Relaxed structures: SrSnO3

In SrSnO3, one Sn atom in 6 was replaced by Si, Pb or Bi. All runs used one cell of 30 atoms, in which the atoms and the lattice relaxed.

SrSnO3 (Cmcm), relaxed in r2SCAN:
{"group": "Cmcm", "cell": {"a": 3.187, "b": 10.778, "c": 7.706}, "sites": [["O", "4c", 0, 0.0663, 0.75], ["O", "8f", 0, 0.3748, 0.5489], ["Sn", "4a", 0, 0, 0], ["Sr", "4c", 0, 0.2562, 0.25]]}

SrSnO3 (Cmcm), relaxed in PBEsol:
{"group": "Cmcm", "cell": {"a": 3.188, "b": 10.73, "c": 7.693}, "sites": [["O", "4c", 0, 0.0686, 0.75], ["O", "8f", 0, 0.3735, 0.5495], ["Sn", "4a", 0, 0, 0], ["Sr", "4c", 0, 0.2559, 0.25]]}

Si substituting for Sn in SrSnO3 (Cmcm), 1 in 6, relaxed in r2SCAN:
{"group": "C2/m", "cell": {"a": 10.719, "b": 9.408, "c": 7.6, "beta": 90.41}, "sites": [["O", "4i", 0.0533, 0, 0.2305], ["O", "4i", 0.1255, 0.5, 0.9501], ["O", "4i", 0.1267, 0.5, 0.5516], ["O", "8j", 0.0673, 0.3338, 0.2497], ["O", "8j", 0.1154, 0.1478, 0.9561], ["O", "8j", 0.1266, 0.166, 0.5455], ["Si", "2a", 0, 0, 0], ["Sn", "2c", 0, 0, 0.5], ["Sn", "4g", 0, 0.3277, 0], ["Sn", "4h", 0, 0.3343, 0.5], ["Sr", "4i", 0.2494, 0, 0.7542], ["Sr", "8j", 0.2396, 0.164, 0.2462]]}

Si substituting for Sn in SrSnO3 (Cmcm), 1 in 6, relaxed in PBEsol:
{"group": "C2/m", "cell": {"a": 10.669, "b": 9.413, "c": 7.588, "beta": 90.44}, "sites": [["O", "4i", 0.0551, 0, 0.2306], ["O", "4i", 0.1267, 0.5, 0.9494], ["O", "4i", 0.128, 0.5, 0.5523], ["O", "8j", 0.0697, 0.3341, 0.2497], ["O", "8j", 0.1163, 0.1474, 0.9556], ["O", "8j", 0.128, 0.1662, 0.5461], ["Si", "2a", 0, 0, 0], ["Sn", "2c", 0, 0, 0.5], ["Sn", "4g", 0, 0.3277, 0], ["Sn", "4h", 0, 0.3343, 0.5], ["Sr", "4i", 0.249, 0, 0.7542], ["Sr", "8j", 0.2397, 0.1638, 0.2461]]}

Pb substituting for Sn in SrSnO3 (Cmcm), 1 in 6, relaxed in r2SCAN:
{"group": "C2/m", "cell": {"a": 10.812, "b": 9.631, "c": 7.745, "beta": 90.07}, "sites": [["O", "4i", 0.0723, 0, 0.743], ["O", "4i", 0.1247, 0.5, 0.4522], ["O", "4i", 0.125, 0.5, 0.0484], ["O", "8j", 0.0661, 0.3333, 0.7494], ["O", "8j", 0.1244, 0.1666, 0.4492], ["O", "8j", 0.1289, 0.1746, 0.0494], ["Pb", "2a", 0, 0, 0], ["Sn", "2c", 0, 0, 0.5], ["Sn", "4g", 0, 0.3352, 0], ["Sn", "4h", 0, 0.3332, 0.5], ["Sr", "4i", 0.2416, 0.5, 0.7498], ["Sr", "8j", 0.245, 0.1674, 0.748]]}

Pb substituting for Sn in SrSnO3 (Cmcm), 1 in 6, relaxed in PBEsol:
{"group": "C2/m", "cell": {"a": 10.764, "b": 9.632, "c": 7.731, "beta": 90.07}, "sites": [["O", "4i", 0.0745, 0, 0.743], ["O", "4i", 0.126, 0.5, 0.4515], ["O", "4i", 0.1263, 0.5, 0.049], ["O", "8j", 0.0684, 0.3332, 0.7494], ["O", "8j", 0.1256, 0.1667, 0.4486], ["O", "8j", 0.1302, 0.1744, 0.0498], ["Pb", "2a", 0, 0, 0], ["Sn", "2c", 0, 0, 0.5], ["Sn", "4g", 0, 0.3351, 0], ["Sn", "4h", 0, 0.3332, 0.5], ["Sr", "4i", 0.2418, 0.5, 0.7498], ["Sr", "8j", 0.2454, 0.1674, 0.748]]}

Bi substituting for Sn in SrSnO3 (Cmcm), 1 in 6, spin-polarized, relaxed in r2SCAN:
{"group": "C2/m", "cell": {"a": 10.832, "b": 9.681, "c": 7.774, "beta": 90.07}, "sites": [["Bi", "2a", 0, 0, 0], ["O", "4i", 0.0752, 0, 0.7386], ["O", "4i", 0.1244, 0.5, 0.4527], ["O", "4i", 0.1249, 0.5, 0.0478], ["O", "8j", 0.0658, 0.3333, 0.7492], ["O", "8j", 0.1238, 0.1672, 0.4477], ["O", "8j", 0.1304, 0.1785, 0.0487], ["Sn", "2c", 0, 0, 0.5], ["Sn", "4g", 0, 0.3366, 0], ["Sn", "4h", 0, 0.3331, 0.5], ["Sr", "4i", 0.2397, 0.5, 0.7486], ["Sr", "8j", 0.2454, 0.1677, 0.7467]]}

Bi substituting for Sn in SrSnO3 (Cmcm), 1 in 6, spin-polarized, relaxed in PBEsol:
{"group": "C2/m", "cell": {"a": 10.782, "b": 9.679, "c": 7.758, "beta": 90.06}, "sites": [["Bi", "2a", 0, 0, 0], ["O", "4i", 0.0772, 0, 0.7388], ["O", "4i", 0.1256, 0.5, 0.452], ["O", "4i", 0.1262, 0.5, 0.0484], ["O", "8j", 0.0681, 0.3331, 0.7492], ["O", "8j", 0.1251, 0.1672, 0.4471], ["O", "8j", 0.1316, 0.1781, 0.0492], ["Sn", "2c", 0, 0, 0.5], ["Sn", "4g", 0, 0.3365, 0], ["Sn", "4h", 0, 0.3331, 0.5], ["Sr", "4i", 0.2399, 0.5, 0.7484], ["Sr", "8j", 0.2457, 0.1677, 0.7468]]}
